Relaxed structures: Pd6Cu5Ge

One point defect at a time was put into Pd6Cu5Ge: Cu vacancy (next to 8 Pd); Pd-on-Cu antisite (next to 6 Cu and 8 Pd). The perfect cell has 24 atoms. Its lattice was held, and the atoms relaxed.

Pd6Cu5Ge (Immm), relaxed in r2SCAN (VASP):
{"group": "Immm", "cell": {"a": 4.232, "b": 6.007, "c": 12.676}, "sites": [["Cu", "2b", 0, 0.5, 0.5], ["Cu", "4i", 0, 0, 0.1669], ["Cu", "4j", 0, 0.5, 0.1761], ["Ge", "2c", 0, 0, 0.5], ["Pd", "4g", 0, 0.2579, 0], ["Pd", "8l", 0, 0.2447, 0.3374]]}

Pd6Cu5Ge (Immm), relaxed in PBEsol (VASP):
{"group": "Immm", "cell": {"a": 4.203, "b": 5.969, "c": 12.588}, "sites": [["Cu", "2b", 0, 0.5, 0.5], ["Cu", "4i", 0, 0, 0.1667], ["Cu", "4j", 0, 0.5, 0.1754], ["Ge", "2c", 0, 0, 0.5], ["Pd", "4g", 0, 0.2575, 0], ["Pd", "8l", 0, 0.2451, 0.337]]}

A neutral Cu vacancy (next to 8 Pd) in Pd6Cu5Ge (Immm), 24-atom cell, relaxed in r2SCAN (VASP):
{"group": "C2/m", "cell": {"a": 7.348, "b": 12.676, "c": 7.348, "beta": 109.67}, "sites": [["Cu", "2d", 0, 0.5, 0.5], ["Cu", "4g", 0, 0.3236, 0], ["Cu", "4h", 0, 0.1752, 0.5], ["Cu", "8j", 0.2457, 0.3303, 0.7502], ["Ge", "4i", 0.2484, 0, 0.7496], ["Pd", "4i", 0.1223, 0, 0.3738], ["Pd", "4i", 0.1242, 0.5, 0.8794], ["Pd", "8j", 0.1229, 0.1581, 0.8757], ["Pd", "8j", 0.1292, 0.3378, 0.3721]]}

A neutral Cu vacancy (next to 8 Pd) in Pd6Cu5Ge (Immm), 24-atom cell, relaxed in PBEsol (VASP):
{"group": "C2/m", "cell": {"a": 7.301, "b": 12.588, "c": 7.301, "beta": 109.7}, "sites": [["Cu", "2d", 0, 0.5, 0.5], ["Cu", "4g", 0, 0.3241, 0], ["Cu", "4h", 0, 0.1744, 0.5], ["Cu", "8j", 0.2455, 0.3303, 0.7503], ["Ge", "4i", 0.2489, 0, 0.749], ["Pd", "4i", 0.1224, 0, 0.3725], ["Pd", "4i", 0.1251, 0.5, 0.8794], ["Pd", "8j", 0.1225, 0.1582, 0.8759], ["Pd", "8j", 0.129, 0.3373, 0.3726]]}

A neutral Pd-on-Cu antisite (next to 6 Cu and 8 Pd) in Pd6Cu5Ge (Immm), 24-atom cell, relaxed in r2SCAN (VASP) (doubtful: the result may have an error that comes from the set-up or the analysis):
24
Lattice="-2.1161 -3.0034 -6.3378 2.1161 3.0034 -6.3378 4.2322 -6.0067 0" pbc="T T T"
Ge 2.116 -3.003 -12.659
Pd 2.189 -4.442 -10.611
Pd 2.043 -1.565 -10.611
Cu 0 0 -10.559
Cu 2.103 -6.024 -8.604
Cu 2.129 0.018 -8.604
Pd 4.234 -4.528 -8.411
Cu 2.116 -3.003 -8.447
Pd -0.002 -1.479 -8.411
Pd 2.123 -4.607 -6.391
Pd 2.109 -1.4 -6.391
Ge 0 0 -6.372
Pd 2.121 -7.477 -6.341
Cu 0.032 -2.99 -6.297
Cu 4.2 -3.017 -6.297
Pd 2.111 1.47 -6.341
Pd 4.304 -4.583 -4.283
Pd -0.071 -1.424 -4.283
Pd 2.116 -3.003 -4.23
Cu 2.113 -5.924 -4.103
Cu 2.12 -0.083 -4.103
Cu 0 0 -2.108
Pd 2.118 -4.498 -1.993
Pd 2.114 -1.509 -1.993

A neutral Pd-on-Cu antisite (next to 6 Cu and 8 Pd) in Pd6Cu5Ge (Immm), 24-atom cell, relaxed in PBEsol (VASP) (doubtful: the result may have an error that comes from the set-up or the analysis):
24
Lattice="-2.1017 -2.9847 -6.2938 2.1017 2.9847 -6.2938 4.2034 -5.9695 0" pbc="T T T"
Ge 2.102 -2.985 -12.573
Pd 2.169 -4.418 -10.532
Pd 2.035 -1.551 -10.532
Cu 0 0 -10.486
Cu 2.089 -5.986 -8.536
Cu 2.114 0.017 -8.536
Pd 4.205 -4.496 -8.357
Cu 2.102 -2.985 -8.387
Pd -0.002 -1.473 -8.357
Pd 2.106 -7.432 -6.295
Pd 2.107 -4.572 -6.345
Cu 0.033 -2.973 -6.255
Cu 4.171 -2.996 -6.255
Pd 2.096 -1.397 -6.345
Ge 0 0 -6.327
Pd 2.098 1.462 -6.295
Pd 4.269 -4.55 -4.248
Pd 2.102 -2.985 -4.202
Pd -0.065 -1.42 -4.248
Cu 2.099 -5.893 -4.083
Cu 2.105 -0.077 -4.083
Cu 0 0 -2.091
Pd 2.103 -4.471 -1.989
Pd 2.1 -1.498 -1.989
